Trigonal Sc2AsO from first principles

This crystal was derived from Sc2AsS (R-3m) by replacing S by O.

The geometry is from r2SCAN (our DFT code, 500 eV cutoff) under symmetry constraints. Values from PBEsol (our DFT code) follow a separate relaxation.

Computing times, on virtual CPUs of a shared AMD EPYC server
Method | k-points | One run
r2SCAN (our DFT code) | 12×12×12 | 24 s on 1 CPU
PBEsol (our DFT code) | 12×12×12 | 21 s on 1 CPU
LAK (VASP) | 12×12×12 | not given
TM (VASP) | 12×12×12 | not given
HSE06 (our DFT code) | 10×10×10 | 25 s on 6 CPUs
One run is the wall time to compute the 4-atom cell from scratch, at fixed geometry with those k-points, plus any analysis of its bands, orbitals and charges, which differs between methods.

The plasma energy is the unscreened one, from the bands' slopes on the Fermi surface, which was sampled on a fine grid of its own, and not on the k-mesh. It is not the plasmon's energy, which is shifted by transitions between bands. Among metals that have been measured, Drude fits to optical data mostly come within 10% of such values for simple and noble metals. They are up to about 40% lower for transition metals and their compounds, and lower still for strongly correlated ones. The mean over directions is a root mean square. The resistivity is only the part that phonons cause in a perfect, ordered crystal, by the Boltzmann equation with harmonic phonons and no thermal expansion. In tests, half of 74 compounds measured 1.1 to 2 times r2SCAN's value, or 1.2 to 2.1 times PBEsol's, in part from their defects. A quarter measured more, carbides often several times as much, and a few about a third less than was computed. Oxides are less sure: in IrO₂, both functionals give only about a quarter of a clean crystal's value. With a mean free path under about 3 nm a real metal's resistivity begins to saturate. That is left out, and may be why PBEsol puts titanium's and vanadium's about 25% high. Vanadium's is 60% high in r2SCAN, which makes its coupling too strong. The mean over directions is the inverse of the mean conductivity, and is near a polycrystal's value.

The crystal is trigonal (R-3m). Its primitive cell in POSCAR format:
Sc2AsO
1.0
1.7561 3.0417 0
-1.7561 3.0417 0
0 -2.0278 5.7735
O Sc As
1 2 1
Direct
0.5 0.5 0.5
0.2371 0.2371 0.7113
0.7629 0.7629 0.2887
0 0 0

Formation energy (eV/atom): r2SCAN gives −2.156, PBEsol gives −2.032
Volume per atom (Å³): r2SCAN gives 15.42, PBEsol gives 14.96
Resistivity from phonons at 300 K (mean over directions), in μΩ cm: r2SCAN gives 91.0, PBEsol gives 65.7
Drude plasma energy (mean over directions), in eV: r2SCAN gives 4.06, PBEsol gives 3.93

It has no band gap in r2SCAN, and the states at the Fermi level are mainly Sc d. It has none in HSE06 either.

At 0 K, r2SCAN finds no imaginary vibration in a supercell of 256 atoms, though the machine-learned potential MACE-MPA-0 finds almost no stiffness against one strain.